Relaxed structures: Na2TaNbO6

In Na2TaNbO6 at 12 GPa, every Nb atom was replaced by V, Sb or Bi. Each began in the structure of Na2TaNbO6, and the atoms and the lattice relaxed at 12 GPa within its symmetry.

Na2TaNbO6 (Fm-3m), at 12 GPa, relaxed in PBEsol (VASP):
{"group": "Fm-3m", "cell": {"a": 7.753}, "sites": [["Na", "8c", 0.25, 0.25, 0.25], ["Nb", "4a", 0, 0, 0], ["O", "24e", 0, 0, 0.2496], ["Ta", "4b", 0, 0, 0.5]]}

Na2TaVO6 (Fm-3m), at 12 GPa, relaxed in PBEsol (VASP):
{"group": "Fm-3m", "cell": {"a": 7.53}, "sites": [["Na", "8c", 0.25, 0.25, 0.25], ["O", "24e", 0, 0, 0.2425], ["Ta", "4b", 0, 0, 0.5], ["V", "4a", 0, 0, 0]]}

Na2TaSbO6 (Fm-3m), at 12 GPa, relaxed in PBEsol (VASP):
{"group": "Fm-3m", "cell": {"a": 7.725}, "sites": [["Na", "8c", 0.25, 0.25, 0.25], ["O", "24e", 0, 0, 0.2497], ["Sb", "4a", 0, 0, 0], ["Ta", "4b", 0, 0, 0.5]]}

Na2TaBiO6 (Fm-3m), at 12 GPa, relaxed in PBEsol (VASP):
{"group": "Fm-3m", "cell": {"a": 7.896}, "sites": [["Bi", "4a", 0, 0, 0], ["Na", "8c", 0.25, 0.25, 0.25], ["O", "24e", 0, 0, 0.2555], ["Ta", "4b", 0, 0, 0.5]]}
